Relaxed structures: ZnGeN2

Films of ZnGeN2 with (010) faces were cut to different thicknesses. Each has the bulk's composition, and bare surfaces. The in-plane lattice was held at the bulk's, and all atoms relaxed.

The (010) surface of ZnGeN2 (Pna21), 6.5 Å film, relaxed in PBE (Quantum ESPRESSO):
16
Lattice="5.2457 0 0 0 5.5069 0 0 0 18.0689" pbc="T T F"
N 3.222 2.246 6.404
N 0.79 0.377 6.732
Zn 5.112 2.139 6.735
Ge 2.562 0.672 6.894
Zn 2.63 3.221 8.072
N 3.399 5.082 8.13
Ge 0.04 5.042 8.206
N 0.593 3.249 8.294
N 0.593 0.495 9.775
Ge 0.04 2.288 9.863
N 3.399 2.329 9.939
Zn 2.63 0.467 9.997
Ge 2.562 3.425 11.175
N 0.79 3.131 11.336
Zn 5.112 4.892 11.334
N 3.222 5 11.665

The (010) surface of ZnGeN2 (Pna21), 13.0 Å film, relaxed in PBE (Quantum ESPRESSO):
32
Lattice="5.2457 0 0 0 5.5069 0 0 0 24.5645" pbc="T T F"
N 3.205 2.281 6.41
N 0.773 0.396 6.718
Zn 5.097 2.161 6.73
Ge 2.544 0.699 6.865
Zn 2.629 3.226 8.129
N 3.386 5.103 8.109
Ge 0.029 5.063 8.2
N 0.584 3.274 8.301
N 0.575 0.512 9.756
Ge 0.011 2.312 9.839
Zn 2.637 0.442 9.881
N 3.372 2.373 9.923
N 0.754 3.098 11.367
Ge 2.637 3.148 11.459
Zn 0.017 5.024 11.473
N 3.203 4.942 11.576
N 3.203 2.189 12.989
Ge 2.637 0.395 13.106
Zn 0.017 2.271 13.092
N 0.754 0.345 13.197
N 3.372 5.126 14.642
Zn 2.637 3.196 14.684
Ge 0.011 5.065 14.725
N 0.575 3.266 14.808
N 0.584 0.52 16.263
Zn 2.629 0.473 16.436
Ge 0.029 2.309 16.364
N 3.386 2.349 16.455
Ge 2.544 3.452 17.699
N 0.773 3.15 17.846
Zn 5.097 4.915 17.834
N 3.205 5.035 18.155

The (010) surface of ZnGeN2 (Pna21), 16.2 Å film, relaxed in PBE (Quantum ESPRESSO):
40
Lattice="5.2457 0 0 0 5.5069 0 0 0 27.8123" pbc="T T F"
N 3.202 2.304 6.408
N 0.77 0.418 6.714
Zn 5.094 2.184 6.728
Ge 2.541 0.721 6.861
Zn 2.627 3.249 8.127
N 3.383 5.125 8.104
Ge 0.026 5.085 8.196
N 0.581 3.296 8.3
N 0.573 0.535 9.751
Ge 0.008 2.334 9.838
Zn 2.635 0.465 9.873
N 3.369 2.396 9.922
N 0.75 3.119 11.369
Ge 2.635 3.171 11.46
Zn 0.015 5.046 11.466
N 3.201 4.965 11.568
N 3.198 2.216 12.992
Ge 2.633 0.422 13.092
Zn 0.013 2.292 13.095
N 0.75 0.365 13.191
N 3.373 5.142 14.622
Zn 2.636 3.215 14.717
Ge 0.01 5.085 14.72
N 0.576 3.291 14.82
N 0.578 0.541 16.244
Zn 2.638 0.461 16.346
Ge 0.012 2.336 16.352
N 3.373 2.387 16.444
N 0.746 3.111 17.89
Zn 0.012 5.041 17.939
Ge 2.631 3.173 17.974
N 3.195 4.972 18.061
N 3.204 2.211 19.512
Ge 2.649 0.422 19.616
N 0.761 0.382 19.708
Zn 0.004 2.258 19.685
Ge 5.164 4.786 20.951
Zn 2.472 3.323 21.084
N 3.393 5.089 21.099
N 0.579 3.203 21.404
